Mo2Ag2CoAl3 (P4mm)

Mo2Ag2CoAl3 was modelled from W2Ag2CuAl3 (P4mm; itself made from W2CuAl5 by substitution) by replacing W by Mo, then replacing Cu by Co.

r2SCAN: meta-GGA DFT (our DFT code), gave the structure
HSE06: hybrid DFT (our DFT code), relaxed for itself
PBEsol: plane-wave DFT (our DFT code), relaxed for itself

Computing times, on virtual CPUs of a shared AMD EPYC server
Method | k-points | One run
r2SCAN (our DFT code) | 10×10×5 | 2.5 min on 1 CPU
PBEsol (our DFT code) | 10×10×5 | 88 s on 1 CPU
SCAN (VASP) | 10×10×5 | not given
HSE06 (our DFT code) | 8×8×4 | 1.8 min on 8 CPUs
HISS (our DFT code) | 8×8×4 | 2 min on 8 CPUs
PBEsol+DMFT (w2dynamics) | 10×10×4 | not given
One run is the wall time to compute the 8-atom cell from scratch, at fixed geometry with those k-points, plus any analysis of its bands, orbitals and charges, which differs between methods. DMFT's k-points and times are for primitive cells, which can have fewer atoms, and one run covers its bands and all the iterations of its loop.

r2SCAN tends to overstate a metal's moments. HSE06 tends to make a metal's bands too wide and its moments too large, so a GGA is often nearer to measurement. Bulk Mo2Ag2CoAl3 was computed with parallel spins. At its relaxed geometry under PBEsol, one antiparallel start ends within 15 meV per magnetic atom, so the true order is left open. That test may not hold for r2SCAN, which finds much larger moments. The k-mesh alone can make changes of about 3% in the density of states, so its trend here is hardly resolved. A review of the runs doubts the bulk modulus from HSE06 (our DFT code), as the run may have ended in a false, metastable or unconverged electronic or spin state.

data_Mo2Ag2CoAl3
_symmetry_space_group_name_H-M 'P4mm'
_symmetry_Int_Tables_number 99
_cell_length_a 3.77
_cell_length_b 3.77
_cell_length_c 8.49
_cell_angle_alpha 90
_cell_angle_beta 90
_cell_angle_gamma 90
loop_
_atom_site_label
_atom_site_fract_x
_atom_site_fract_y
_atom_site_fract_z
Al1 0 0.5 0.259
Al2 0.5 0.5 0.9978
Co1 0 0 0.4933
Ag1 0 0.5 0.7439
Mo1 0 0 0.0157
Mo2 0.5 0.5 0.4873

At 0 K, PBEsol finds no imaginary vibration at the zone centre. In r2SCAN it is unstable against its elements.

Property | r2SCAN | HSE06 | PBEsol
Formation energy (eV/atom) | 0.086 | n/a | 0.098
Spin moment per atom (μB) | 0.30 | 0.40 | 0.25
Volume per atom (Å³) | 15.08 | n/a | 14.75
Bulk modulus (GPa) | 151 | n/a | 157

It has no band gap in r2SCAN. It has none in HSE06 or HISS either. The force field EAM disagrees on the bulk modulus, giving 97 GPa. Dynamical mean-field theory (PBEsol+DMFT in w2dynamics; U = 7.3 eV and J = 0.88 eV on Co d; U = 3.2 eV and J = 0.53 eV on Mo d) describes the paramagnet at 600 K. Such results depend on U and J. The paramagnet is a Fermi liquid. It has a mass enhancement of 1.6 and unscreened d moments of up to 0.7 μB.